Relaxed structures: Ga5AlSb6

In Ga5AlSb6, one Ga atom in 15 (site 4 of 5) was replaced by Si or Pb. All runs used one cell of 36 atoms, in which the atoms and the lattice relaxed.

Si substituting for Ga (site 4 of 5) in Ga5AlSb6 (P3m1), 1 in 15, relaxed in r2SCAN (VASP):
{"group": "P31m", "cell": {"a": 7.582, "c": 21.096}, "sites": [["Al", "1a", 0, 0, 0.1673], ["Al", "2b", "1/3", "2/3", 0.1674], ["Ga", "2b", "1/3", "2/3", 0.6647], ["Ga", "3c", 0, 0.3339, 0.0001], ["Ga", "3c", 0, 0.3343, 0.5008], ["Ga", "3c", 0, 0.6662, 0.3352], ["Ga", "3c", 0, 0.6694, 0.8348], ["Sb", "1a", 0, 0, 0.04], ["Sb", "1a", 0, 0, 0.5426], ["Sb", "2b", "1/3", "2/3", 0.0405], ["Sb", "2b", "1/3", "2/3", 0.54], ["Sb", "3c", 0, 0.332, 0.3751], ["Sb", "3c", 0, 0.335, 0.8736], ["Sb", "3c", 0, 0.6665, 0.2089], ["Sb", "3c", 0, 0.6696, 0.7076], ["Si", "1a", 0, 0, 0.6671]]}

Si substituting for Ga (site 4 of 5) in Ga5AlSb6 (P3m1), 1 in 15, relaxed in PBE (VASP):
{"group": "P31m", "cell": {"a": 7.67, "c": 21.351}, "sites": [["Al", "1a", 0, 0, 0.1672], ["Al", "2b", "1/3", "2/3", 0.1674], ["Ga", "2b", "1/3", "2/3", 0.6646], ["Ga", "3c", 0, 0.3341, 0.0005], ["Ga", "3c", 0, 0.3343, 0.5005], ["Ga", "3c", 0, 0.6657, 0.3348], ["Ga", "3c", 0, 0.6701, 0.8351], ["Sb", "1a", 0, 0, 0.0404], ["Sb", "1a", 0, 0, 0.5429], ["Sb", "2b", "1/3", "2/3", 0.041], ["Sb", "2b", "1/3", "2/3", 0.5399], ["Sb", "3c", 0, 0.3317, 0.3747], ["Sb", "3c", 0, 0.3355, 0.8739], ["Sb", "3c", 0, 0.6664, 0.2085], ["Sb", "3c", 0, 0.671, 0.7077], ["Si", "1a", 0, 0, 0.6669]]}

Pb substituting for Ga (site 4 of 5) in Ga5AlSb6 (P3m1), 1 in 15, relaxed in r2SCAN (VASP):
{"group": "P31m", "cell": {"a": 7.605, "c": 21.34}, "sites": [["Al", "1a", 0, 0, 0.8326], ["Al", "2b", "1/3", "2/3", 0.8332], ["Ga", "2b", "1/3", "2/3", 0.3354], ["Ga", "3c", 0, 0.3327, 0.667], ["Ga", "3c", 0, 0.3372, 0.1631], ["Ga", "3c", 0, 0.6627, 0.5022], ["Ga", "3c", 0, 0.668, 0.999], ["Pb", "1a", 0, 0, 0.3315], ["Sb", "1a", 0, 0, 0.4683], ["Sb", "1a", 0, 0, 0.9578], ["Sb", "2b", "1/3", "2/3", 0.46], ["Sb", "2b", "1/3", "2/3", 0.9589], ["Sb", "3c", 0, 0.3333, 0.792], ["Sb", "3c", 0, 0.364, 0.2879], ["Sb", "3c", 0, 0.6655, 0.6267], ["Sb", "3c", 0, 0.6692, 0.1238]]}

Pb substituting for Ga (site 4 of 5) in Ga5AlSb6 (P3m1), 1 in 15, relaxed in PBE (VASP):
{"group": "P31m", "cell": {"a": 7.696, "c": 21.602}, "sites": [["Al", "1a", 0, 0, 0.8328], ["Al", "2b", "1/3", "2/3", 0.8332], ["Ga", "2b", "1/3", "2/3", 0.3354], ["Ga", "3c", 0, 0.3329, 0.6675], ["Ga", "3c", 0, 0.3369, 0.1627], ["Ga", "3c", 0, 0.6626, 0.5025], ["Ga", "3c", 0, 0.6679, 0.9985], ["Pb", "1a", 0, 0, 0.332], ["Sb", "1a", 0, 0, 0.4686], ["Sb", "1a", 0, 0, 0.9574], ["Sb", "2b", "1/3", "2/3", 0.4602], ["Sb", "2b", "1/3", "2/3", 0.9584], ["Sb", "3c", 0, 0.3334, 0.7925], ["Sb", "3c", 0, 0.363, 0.2876], ["Sb", "3c", 0, 0.6656, 0.627], ["Sb", "3c", 0, 0.6689, 0.1234]]}
